Relaxed structures: Ba3In2As4

In Ba3In2As4, a fraction x of the As atoms was replaced by P. Every composition used one cell of 9 atoms with 4 of these sites, and the atoms and the lattice relaxed.

Ba3In2As4 (C2/m), relaxed in PBEsol (VASP):
{"group": "C2/m", "cell": {"a": 14.767, "b": 4.425, "c": 10.019, "beta": 123.46}, "sites": [["As", "4i", 0.0986, 0, 0.4089], ["As", "4i", 0.184, 0.5, 0.0876], ["Ba", "2a", 0, 0, 0], ["Ba", "4i", 0.1297, 0.5, 0.7347], ["In", "4i", 0.1824, 0.5, 0.3448]]}

Ba3In2As3P (Cm), relaxed in PBEsol (VASP):
{"group": "Cm", "cell": {"a": 14.658, "b": 4.393, "c": 9.976, "beta": 123.49}, "sites": [["As", "2a", 0.1858, 0.5, 0.0894], ["As", "2a", 0.3141, 0, 0.9119], ["As", "2a", 0.4012, 0.5, 0.5914], ["Ba", "2a", 0.0003, 0, 0.001], ["Ba", "2a", 0.1267, 0.5, 0.7313], ["Ba", "2a", 0.3746, 0, 0.2698], ["In", "2a", 0.1804, 0.5, 0.3448], ["In", "2a", 0.3143, 0, 0.6524], ["P", "2a", 0.1026, 0, 0.408]]}

Ba3In2As3P (Cm), relaxed in HSE06 (VASP):
{"group": "Cm", "cell": {"a": 14.969, "b": 4.444, "c": 10.359, "beta": 124.82}, "sites": [["As", "2a", 0.1859, 0.5, 0.0961], ["As", "2a", 0.3138, 0, 0.9045], ["As", "2a", 0.3985, 0.5, 0.5997], ["Ba", "2a", 0.0001, 0, 0.001], ["Ba", "2a", 0.1265, 0.5, 0.7475], ["Ba", "2a", 0.3746, 0, 0.2567], ["In", "2a", 0.1851, 0.5, 0.3452], ["In", "2a", 0.31, 0, 0.6513], ["P", "2a", 0.1055, 0, 0.3981]]}

Ba3In2As2P2 (Cm), relaxed in PBEsol (VASP):
{"group": "Cm", "cell": {"a": 14.664, "b": 4.37, "c": 9.927, "beta": 123.59}, "sites": [["As", "2a", 0.3172, 0, 0.9142], ["As", "2a", 0.4017, 0.5, 0.5903], ["Ba", "2a", 0.0032, 0, 0.0004], ["Ba", "2a", 0.1292, 0.5, 0.7402], ["Ba", "2a", 0.3681, 0, 0.2647], ["In", "2a", 0.1802, 0.5, 0.3412], ["In", "2a", 0.3135, 0, 0.6511], ["P", "2a", 0.1031, 0, 0.4056], ["P", "2a", 0.1837, 0.5, 0.0923]]}

Ba3In2AsP3 (Cm), relaxed in PBEsol (VASP):
{"group": "Cm", "cell": {"a": 14.552, "b": 4.336, "c": 9.876, "beta": 123.61}, "sites": [["As", "2a", 0.1844, 0.5, 0.0872], ["Ba", "2a", 0.1287, 0.5, 0.7317], ["Ba", "2a", 0.3748, 0, 0.2648], ["Ba", "2a", 0.4968, 0.5, 0.0007], ["In", "2a", 0.1844, 0.5, 0.3488], ["In", "2a", 0.3171, 0, 0.6564], ["P", "2a", 0.1024, 0, 0.4094], ["P", "2a", 0.3143, 0, 0.9071], ["P", "2a", 0.3971, 0.5, 0.594]]}

Ba3In2P4 (C2/m), relaxed in PBEsol (VASP):
{"group": "C2/m", "cell": {"a": 14.527, "b": 4.313, "c": 9.81, "beta": 123.59}, "sites": [["Ba", "2a", 0, 0, 0], ["Ba", "4i", 0.1308, 0.5, 0.739], ["In", "4i", 0.1839, 0.5, 0.3452], ["P", "4i", 0.1025, 0, 0.4075], ["P", "4i", 0.1831, 0.5, 0.0904]]}

Ba3In2P4 (C2/m), relaxed in HSE06 (VASP):
{"group": "C2/m", "cell": {"a": 14.726, "b": 4.371, "c": 10.206, "beta": 124.89}, "sites": [["Ba", "2a", 0, 0, 0], ["Ba", "4i", 0.1281, 0.5, 0.7516], ["In", "4i", 0.1889, 0.5, 0.346], ["P", "4i", 0.1044, 0, 0.3963], ["P", "4i", 0.1853, 0.5, 0.0981]]}
